Relaxed structures: Hf2TiC3

One point defect at a time was put into Hf2TiC3: Ti vacancy; N interstitial; O interstitial. The perfect cell has 24 atoms. Its lattice was held, and the atoms relaxed.

Hf2TiC3 (P-3m1), relaxed in r2SCAN (VASP):
{"group": "P-3m1", "cell": {"a": 3.216, "c": 7.844}, "sites": [["C", "1b", 0, 0, 0.5], ["C", "2d", "1/3", "2/3", 0.8432], ["Hf", "2d", "1/3", "2/3", 0.3278], ["Ti", "1a", 0, 0, 0]]}

A neutral Ti vacancy in Hf2TiC3 (P-3m1), 24-atom cell, relaxed in r2SCAN (VASP):
{"group": "P-3m1", "cell": {"a": 6.432, "c": 7.844}, "sites": [["C", "1b", 0, 0, 0.5], ["C", "2d", "1/3", "2/3", 0.1546], ["C", "3f", 0, 0.5, 0.5], ["C", "6i", 0.1743, 0.3486, 0.8379], ["Hf", "2d", "1/3", "2/3", 0.6655], ["Hf", "6i", 0.1644, 0.3287, 0.3212], ["Ti", "3e", 0, 0.5, 0]]}

A neutral Ti vacancy in Hf2TiC3 (P-3m1), 24-atom cell, relaxed in PBEsol (VASP):
{"group": "P-3m1", "cell": {"a": 6.388, "c": 7.787}, "sites": [["C", "1b", 0, 0, 0.5], ["C", "2d", "1/3", "2/3", 0.1538], ["C", "3f", 0, 0.5, 0.5], ["C", "6i", 0.1737, 0.3474, 0.8405], ["Hf", "2d", "1/3", "2/3", 0.6665], ["Hf", "6i", 0.1647, 0.3293, 0.3214], ["Ti", "3e", 0, 0.5, 0]]}

A neutral N interstitial in Hf2TiC3 (P-3m1), 24-atom cell, relaxed in r2SCAN (VASP):
25
Lattice="6.4322 0 0 -3.2161 5.5705 0 0 0 7.8441" pbc="T T T"
Ti 3.24 0.029 0.08
Ti 4.812 2.75 0.08
Ti 1.525 2.833 0.063
Ti 6.345 0.05 0.248
C 1.573 0.938 1.299
C 4.762 0.964 1.3
C -0.021 3.726 1.303
C 3.19 3.739 1.299
Hf 3.203 1.864 2.607
Hf -1.625 4.652 2.628
Hf -0.012 1.877 2.657
Hf 1.585 4.643 2.657
C 6.408 0.014 3.867
C 3.222 0.025 3.979
C 1.581 2.801 3.951
C 4.805 2.768 3.979
Hf 1.682 0.987 5.253
Hf 3.202 3.62 5.253
Hf 0.003 3.712 5.319
Hf 4.902 0.883 5.364
N -2.729 5.289 6.332
C 3.219 1.855 6.643
C -0.053 2.021 6.726
C -1.584 4.628 6.669
C 1.439 4.605 6.726

A neutral N interstitial in Hf2TiC3 (P-3m1), 24-atom cell, relaxed in PBEsol (VASP):
25
Lattice="6.3875 0 0 -3.1938 5.5318 0 0 0 7.7873" pbc="T T T"
Ti 3.208 0.036 0.083
Ti 4.767 2.736 0.083
Ti 1.526 2.807 0.065
Ti 6.309 0.045 0.251
C 1.57 0.928 1.287
C 4.736 0.953 1.289
C -0.022 3.701 1.278
C 3.175 3.708 1.287
Hf 3.185 1.849 2.59
Hf -0.01 1.86 2.632
Hf -1.603 4.613 2.613
Hf 1.578 4.61 2.632
C 6.379 0.005 3.829
C 1.573 2.78 3.922
C 3.212 0.021 3.955
C 4.782 2.739 3.955
Hf 1.685 0.985 5.216
Hf 3.183 3.58 5.216
Hf 4.897 0.86 5.342
Hf -0.004 3.69 5.278
N -2.793 5.3 6.239
C 3.208 1.836 6.607
C -1.641 4.635 6.619
C -0.039 2.013 6.695
C 1.431 4.559 6.695

A neutral O interstitial in Hf2TiC3 (P-3m1), 24-atom cell, relaxed in r2SCAN (VASP):
25
Lattice="6.4322 0 0 -3.2161 5.5705 0 0 0 7.8441" pbc="T T T"
Ti 1.544 2.82 0.047
Ti -0.084 5.512 0.038
Ti 3.171 5.512 0.038
C 0.002 3.791 1.243
C 3.085 3.791 1.243
C 4.76 0.693 1.272
C 1.544 0.921 1.299
O 4.76 2.044 1.53
Hf -1.672 4.62 2.628
Hf 1.544 4.579 2.631
Hf -0.011 1.807 2.68
Hf 3.099 1.807 2.68
C 1.544 2.768 3.993
C 4.76 2.789 4.012
C -0.086 5.56 3.986
C 3.173 5.56 3.986
Hf 1.544 0.926 5.341
Hf 4.76 0.932 5.333
Hf -0.046 3.713 5.29
Hf 3.134 3.713 5.29
C 1.544 4.632 6.632
C -1.672 4.674 6.64
C -0.081 1.876 6.664
C 3.168 1.876 6.664
Ti -1.672 2.927 7.695

A neutral O interstitial in Hf2TiC3 (P-3m1), 24-atom cell, relaxed in PBEsol (VASP):
25
Lattice="6.3875 0 0 -3.1938 5.5318 0 0 0 7.7873" pbc="T T T"
Ti 1.533 2.799 0.047
Ti -0.09 5.479 0.03
Ti 3.156 5.479 0.03
C 4.727 0.708 1.246
C 0.001 3.758 1.228
C 3.065 3.758 1.228
C 1.533 0.91 1.279
O 4.727 2.044 1.53
Hf -1.661 4.588 2.606
Hf 1.533 4.55 2.615
Hf -0.003 1.795 2.663
Hf 3.069 1.795 2.663
C 1.533 2.752 3.966
C 4.727 2.768 3.984
C -0.083 5.517 3.956
C 3.149 5.517 3.956
Hf 1.533 0.92 5.302
Hf 4.727 0.922 5.292
Hf -0.047 3.686 5.258
Hf 3.113 3.686 5.258
C -0.076 1.858 6.623
C 3.142 1.858 6.623
C -1.661 4.643 6.595
C 1.533 4.601 6.597
Ti -1.661 2.898 7.637
